Relaxed structures: ZrSnSe4

In ZrSnSe4, one Zr atom in 4 was replaced by Ti, Nb or Ta. All runs used one cell of 24 atoms, in which the atoms and the lattice relaxed.

ZrSnSe4 (Pmn21), relaxed in HSE06+D3(BJ):
{"group": "Pmn2_1", "cell": {"a": 3.753, "b": 6.553, "c": 12.098}, "sites": [["Se", "2a", 0, 0.0787, 0.3634], ["Se", "2a", 0, 0.4237, 0.864], ["Se", "2a", 0, 0.7406, 0.1237], ["Se", "2a", 0, 0.7635, 0.624], ["Sn", "2a", 0, 0.4233, 0.4961], ["Zr", "2a", 0, 0.0825, 0.991]]}

Ti substituting for Zr in ZrSnSe4 (Pmn21), 1 in 4, relaxed in r2SCAN+D3(BJ):
24
Lattice="7.5327 0 0 3.7663 -6.6454 0.0002 -3.7663 0.0006 -12.3777" pbc="T T T"
Se 1.804 -5.093 -10.933
Se 5.729 -5.093 -10.933
Se 0 -1.673 -10.876
Se 3.766 -1.589 -10.936
Se 7.533 -6.116 -7.852
Se 3.766 -6.101 -7.841
Se 1.892 -2.78 -7.843
Se 5.641 -2.78 -7.843
Sn 7.533 -3.856 -6.261
Zr 1.879 -0.547 -6.288
Zr 5.654 -0.547 -6.288
Sn 3.766 -3.838 -6.227
Se 1.878 -4.959 -4.685
Se 5.654 -4.959 -4.685
Se 0 -1.599 -4.692
Se 3.766 -1.584 -4.671
Se 7.533 -3.869 -1.655
Se 3.766 -3.937 -1.594
Se 1.819 -0.508 -1.608
Se 5.714 -0.508 -1.608
Ti 3.766 -6.101 -0.17
Zr 7.533 -6.084 -0.09
Sn 1.875 -2.809 -0.034
Sn 5.657 -2.809 -0.034

Ti substituting for Zr in ZrSnSe4 (Pmn21), 1 in 4, relaxed in rVV10:
24
Lattice="7.6488 0 0 3.8244 -6.855 -0.0051 -3.8244 -0.0092 -12.1349" pbc="T T T"
Se 1.83 -5.277 -10.67
Se 5.819 -5.277 -10.67
Se 3.824 -1.596 -10.674
Se 0 -1.69 -10.604
Se 1.931 -2.781 -7.767
Se 5.718 -2.781 -7.767
Se 3.824 -6.31 -7.722
Se 7.649 -6.34 -7.745
Sn 7.649 -3.99 -6.196
Sn 3.824 -3.956 -6.121
Zr 1.903 -0.569 -6.132
Zr 5.746 -0.569 -6.132
Se 1.9 -5.158 -4.547
Se 5.749 -5.158 -4.547
Se 0 -1.648 -4.546
Se 3.824 -1.621 -4.514
Se 7.649 -4.086 -1.699
Se 3.824 -4.153 -1.634
Se 1.848 -0.51 -1.612
Se 5.801 -0.51 -1.612
Ti 3.824 -6.291 -0.146
Zr 7.649 -6.284 -0.067
Sn 1.904 -2.899 -0.059
Sn 5.745 -2.899 -0.059

Ti substituting for Zr in ZrSnSe4 (Pmn21), 1 in 4, relaxed in HSE06+D3(BJ):
24
Lattice="7.4575 0 0 3.7287 -6.5216 0.0009 -3.7287 0.0019 -11.9836" pbc="T T T"
Se 1.781 -5.019 -10.534
Se 5.676 -5.019 -10.534
Se 0 -1.682 -10.483
Se 3.729 -1.591 -10.545
Se 7.457 -6.084 -7.693
Se 3.729 -5.934 -7.601
Se 1.861 -2.748 -7.641
Se 5.596 -2.748 -7.641
Sn 7.457 -3.846 -6.103
Zr 1.842 -0.532 -6.088
Zr 5.616 -0.532 -6.088
Sn 3.729 -3.69 -5.982
Se 1.867 -4.838 -4.484
Se 5.59 -4.838 -4.484
Se 0 -1.615 -4.531
Se 3.729 -1.481 -4.43
Se 3.729 -3.826 -1.594
Se 7.457 -3.76 -1.648
Se 1.795 -0.479 -1.608
Se 5.663 -0.479 -1.608
Ti 3.729 -5.979 -0.178
Zr 7.457 -5.977 -0.087
Sn 1.855 -2.771 -0.026
Sn 5.603 -2.771 -0.026

Nb substituting for Zr in ZrSnSe4 (Pmn21), 1 in 4, relaxed in r2SCAN+D3(BJ):
24
Lattice="7.534 0 0 3.767 -6.7011 0.0072 -3.767 0.0111 -12.3894" pbc="T T T"
Sn -1.918 -2.83 -12.327
Sn 1.918 -2.83 -12.327
Se 1.789 -5.121 -10.937
Se 5.746 -5.121 -10.937
Se 0 -1.582 -10.896
Se 3.767 -1.47 -10.936
Se 3.767 -6.17 -7.833
Se 7.534 -6.17 -7.83
Se 1.89 -2.805 -7.835
Se 5.644 -2.805 -7.835
Sn 7.534 -3.9 -6.251
Zr 1.881 -0.565 -6.288
Zr 5.653 -0.565 -6.288
Sn 3.767 -3.893 -6.236
Se 1.883 -5.025 -4.686
Se 5.651 -5.025 -4.686
Se 0 -1.632 -4.695
Se 3.767 -1.628 -4.682
Se 3.767 -3.951 -1.578
Se 7.534 -3.902 -1.645
Se 1.855 -0.538 -1.647
Se 5.679 -0.538 -1.647
Nb 3.767 -6.157 -0.37
Zr 7.534 -6.054 -0.067

Nb substituting for Zr in ZrSnSe4 (Pmn21), 1 in 4, relaxed in rVV10:
24
Lattice="7.6468 0 0 3.8234 -6.8744 0.0297 -3.8234 0.0532 -12.2783" pbc="T T T"
Sn -1.947 -2.877 -12.174
Sn 1.947 -2.877 -12.174
Se 1.817 -5.228 -10.772
Se 5.83 -5.228 -10.772
Se 3.823 -1.414 -10.789
Se 0 -1.522 -10.746
Se 7.647 -6.363 -7.781
Se 3.823 -6.349 -7.77
Se 1.928 -2.803 -7.818
Se 5.718 -2.803 -7.818
Sn 3.823 -3.968 -6.172
Sn 7.647 -4.001 -6.231
Zr 1.902 -0.569 -6.206
Zr 5.745 -0.569 -6.206
Se 1.904 -5.174 -4.587
Se 5.743 -5.174 -4.587
Se 0 -1.66 -4.61
Se 3.823 -1.636 -4.58
Se 7.647 -4.025 -1.673
Se 1.884 -0.516 -1.671
Se 5.763 -0.516 -1.671
Se 3.823 -4.078 -1.601
Nb 3.823 -6.313 -0.375
Zr 7.647 -6.184 -0.051

Nb substituting for Zr in ZrSnSe4 (Pmn21), 1 in 4, relaxed in HSE06+D3(BJ):
24
Lattice="7.4141 0 0 3.7071 -6.6062 0.011 -3.7071 0.0185 -11.9388" pbc="T T T"
Sn -1.889 -2.788 -11.857
Sn 1.889 -2.788 -11.857
Se 1.756 -5.05 -10.478
Se 5.658 -5.05 -10.478
Se 3.707 -1.427 -10.48
Se 0 -1.543 -10.44
Se 3.707 -6.082 -7.604
Se 7.414 -6.083 -7.6
Se 1.863 -2.768 -7.609
Se 5.551 -2.768 -7.609
Zr 1.85 -0.559 -6.058
Zr 5.564 -0.559 -6.058
Sn 3.707 -3.839 -6.005
Sn 7.414 -3.846 -6.027
Se 1.85 -4.954 -4.454
Se 5.564 -4.954 -4.454
Se 0 -1.615 -4.465
Se 3.707 -1.61 -4.449
Se 1.82 -0.525 -1.651
Se 5.594 -0.525 -1.651
Se 3.707 -3.87 -1.574
Se 7.414 -3.824 -1.639
Nb 3.707 -6.056 -0.361
Zr 7.414 -5.967 -0.083

Ta substituting for Zr in ZrSnSe4 (Pmn21), 1 in 4, relaxed in r2SCAN+D3(BJ) (doubtful):
24
Lattice="7.5279 0 0 3.764 -6.6989 0.009 -3.764 0.0143 -12.4127" pbc="T T T"
Sn -1.911 -2.813 -12.378
Sn 1.911 -2.813 -12.378
Se 1.787 -5.111 -10.957
Se 5.741 -5.111 -10.957
Se 3.764 -1.467 -10.954
Se 0 -1.586 -10.92
Se 3.764 -6.168 -7.846
Se 7.528 -6.169 -7.845
Se 1.889 -2.805 -7.849
Se 5.639 -2.805 -7.849
Sn 7.528 -3.899 -6.264
Zr 1.879 -0.566 -6.302
Zr 5.649 -0.566 -6.302
Sn 3.764 -3.891 -6.247
Se 1.88 -5.025 -4.698
Se 5.648 -5.025 -4.698
Se 0 -1.632 -4.707
Se 3.764 -1.628 -4.695
Se 3.764 -3.975 -1.588
Se 7.528 -3.906 -1.644
Se 1.834 -0.519 -1.639
Se 5.694 -0.519 -1.639
Ta 3.764 -6.143 -0.293
Zr 7.528 -6.07 -0.071

Ta substituting for Zr in ZrSnSe4 (Pmn21), 1 in 4, relaxed in rVV10:
24
Lattice="7.6424 0 0 3.8212 -6.8725 0.0304 -3.8212 0.0546 -12.2911" pbc="T T T"
Sn -1.943 -2.858 -12.211
Sn 1.943 -2.858 -12.211
Se 1.814 -5.219 -10.785
Se 5.828 -5.219 -10.785
Se 0 -1.526 -10.757
Se 3.821 -1.409 -10.793
Se 7.642 -6.359 -7.79
Se 3.821 -6.348 -7.781
Se 1.928 -2.809 -7.827
Se 5.715 -2.809 -7.827
Sn 3.821 -3.968 -6.173
Sn 7.642 -3.998 -6.232
Zr 1.902 -0.574 -6.222
Zr 5.741 -0.574 -6.222
Se 1.902 -5.179 -4.594
Se 5.741 -5.179 -4.594
Se 0 -1.657 -4.618
Se 3.821 -1.636 -4.59
Se 7.642 -4.029 -1.673
Se 1.867 -0.504 -1.663
Se 5.776 -0.504 -1.663
Se 3.821 -4.098 -1.608
Ta 3.821 -6.297 -0.312
Zr 7.642 -6.196 -0.055

Ta substituting for Zr in ZrSnSe4 (Pmn21), 1 in 4, relaxed in HSE06+D3(BJ):
24
Lattice="7.4057 0 0 3.7029 -6.6044 0.0122 -3.7029 0.0208 -11.9699" pbc="T T T"
Sn -1.881 -2.772 -11.916
Sn 1.881 -2.772 -11.916
Se 1.76 -5.037 -10.501
Se 5.646 -5.037 -10.501
Se 0 -1.552 -10.468
Se 3.703 -1.435 -10.502
Se 3.703 -6.079 -7.624
Se 7.406 -6.079 -7.621
Se 1.861 -2.768 -7.627
Se 5.545 -2.768 -7.627
Zr 1.849 -0.56 -6.079
Zr 5.557 -0.56 -6.079
Sn 3.703 -3.837 -6.018
Sn 7.406 -3.842 -6.042
Se 1.846 -4.956 -4.47
Se 5.56 -4.956 -4.47
Se 0 -1.611 -4.48
Se 3.703 -1.608 -4.466
Se 3.703 -3.889 -1.588
Se 7.406 -3.832 -1.64
Se 1.806 -0.513 -1.645
Se 5.6 -0.513 -1.645
Ta 3.703 -6.043 -0.289
Zr 7.406 -5.982 -0.085
